Computed properties of Zr2CP (R-3m)

This crystal was derived from Zr2CN (R-3m; itself made from ZrN by substitution) by replacing N by P.

How was it computed?
Structure relaxed by PBEsol in the program VASP.

Computing times, on virtual CPUs of a shared Intel Xeon server
Method | k-points | One run
PBEsol (VASP) | 14×14×14 | 1.8 min on 1 CPU
One run is the wall time to compute the 4-atom cell from scratch, at fixed geometry with those k-points, plus any analysis of its bands, orbitals and charges, which differs between methods.

The formation energy's elemental references include diamond-cubic C and orthorhombic P. The Fermi velocity is from interpolated bands, which at times puts it 10 to 20% too low. The density of states is a broadened average over interpolated bands, and can be 20% or more from the value at the Fermi level itself.

What does the calculation predict?
Property | PBEsol
Formation energy (eV/atom) | −1.161
Volume per atom (Å³) | 15.27
Density of states at E_F (states/eV per atom) | 0.34
Mean Fermi velocity (10⁵ m/s) | 6.2

It has no band gap in PBEsol, and the states at the Fermi level are mainly Zr d.

What is known of its stability?
At 0 K, PBEsol in the program Quantum ESPRESSO finds no imaginary vibration at the zone centre.

Where are the atoms?
The crystal is trigonal (R-3m). Its primitive cell in POSCAR format:
Zr2CP
1.0
-1.7236 2.9854 0
1.7236 2.9854 0
-1.7236 -0.9951 -5.9338
C P Zr
1 1 2
Direct
0.5 0 0.5
0 0 0
0.2378 0.5245 0.2867
0.7622 0.4755 0.7133